Relaxed structures: GeSi2N4

One point defect at a time was put into GeSi2N4: N vacancy (site 3 of 4); Ge-on-Si antisite (site 1 of 2); N interstitial. The perfect cell has 28 atoms. Its lattice was held, and the atoms relaxed.

A neutral Ge-on-Si antisite (site 1 of 2) in GeSi2N4 (P21/m), 28-atom cell, relaxed in PBEsol (GPAW):
28
Lattice="0 -5.9513 0 7.8046 0 -0.0361 3.8711 2.9757 6.732" pbc="T T T"
N 5.309 -5.432 0.243
N 5.278 -2.457 0.229
Si 5.283 -3.933 1.156
Si 5.283 -0.98 1.156
Ge 2.253 -3.938 1.565
Ge 2.253 -0.976 1.565
N 1.316 -2.457 2.076
N 1.378 0.519 2.078
N 6.69 -3.876 2.165
N 6.69 -1.037 2.165
N 3.953 -3.938 2.26
N 3.953 -0.975 2.26
Si 7.516 -2.457 2.707
Ge 7.484 0.519 2.713
Si 4.174 -3.942 3.978
Si 4.174 -0.972 3.978
N 7.726 -2.457 4.433
N 4.962 -2.457 4.483
N 4.974 0.519 4.467
N 7.736 0.519 4.515
N 10.394 -0.971 4.657
N 10.394 2.009 4.657
Ge 9.44 -2.457 5.129
Ge 9.457 0.519 5.136
Si 6.365 -2.457 5.521
Si 6.358 0.519 5.543
N 6.332 -0.972 6.454
N 6.332 2.01 6.454

A neutral N interstitial in GeSi2N4 (P21/m), 28-atom cell, spin-polarized, relaxed in PBEsol (GPAW):
29
Lattice="0 -5.9513 0 7.8046 0 -0.0361 3.8711 2.9757 6.732" pbc="T T T"
N 5.259 -5.427 0.268
N 5.259 -2.409 0.268
Si 5.31 -3.918 1.164
Si 5.272 -0.942 1.235
Ge 2.22 -3.918 1.54
Ge 2.266 -0.942 1.606
N 1.317 -2.428 2.099
N 1.317 0.543 2.099
N 3.929 -3.918 2.222
N 6.723 -3.918 2.189
N 6.729 -0.942 2.198
N 3.949 -0.942 2.356
Si 7.502 -2.435 2.699
Si 7.502 0.551 2.699
Si 4.173 -3.918 3.926
Si 4.252 -0.942 4.112
N 5.039 -2.491 4.384
N 7.705 -2.443 4.429
N 5.039 0.607 4.384
N 7.705 0.559 4.429
N 10.396 2.033 4.667
N 10.343 -0.942 4.772
Ge 9.364 -2.489 5.171
Ge 9.364 0.604 5.171
Si 6.355 -2.449 5.525
Si 6.355 0.564 5.525
N 3.609 -0.942 5.844
N 6.346 -0.942 6.425
N 6.349 2.033 6.483
